Crystal record: CuInSn2 (P-3m1)

This crystal was modelled from AuInSn2 (P-3m1; itself made from AuSn by substitution) by replacing Au by Cu.

Structure relaxed by PBEsol in the program GPAW. Relaxed separately: the machine-learned potential PET-OMat-S.

Computing times, on virtual CPUs of a shared server
Method | k-points | One run
PBEsol (GPAW) | 10×10×7 | 1.8 min on 2 CPUs
PET-OMat-S | n/a | under 1 s on 1 CPU
One run is the wall time to compute the 4-atom cell from scratch, at fixed geometry with those k-points, plus any analysis of its bands, orbitals and charges, which differs between methods.

The density of states is a broadened average over interpolated bands, and can be 20% or more from the value at the Fermi level itself. The Fermi velocity is from interpolated bands, which at times puts it 10 to 20% too low.

Formation energy (eV/atom): PBEsol gives −0.006, PET-OMat-S gives 0.023
Volume per atom (Å³): PBEsol gives 23.07, PET-OMat-S gives 24.46
Bulk modulus (GPa): PET-OMat-S gives 42
Density of states at E_F (states/eV per atom): PBEsol gives 0.36
Mean Fermi velocity (10⁵ m/s): PBEsol gives 9.3

It has no band gap in PBEsol.

At 0 K, PET-OMat-S finds no imaginary vibration in a supercell of 32 atoms.

data_CuInSn2
_symmetry_space_group_name_H-M 'P-3m1'
_symmetry_Int_Tables_number 164
_cell_length_a 4.347
_cell_length_b 4.347
_cell_length_c 5.638
_cell_angle_alpha 90
_cell_angle_beta 90
_cell_angle_gamma 120
loop_
_atom_site_label
_atom_site_fract_x
_atom_site_fract_y
_atom_site_fract_z
In1 0 0 0
Sn1 0.3333 0.6667 0.3189
Cu1 0 0 0.5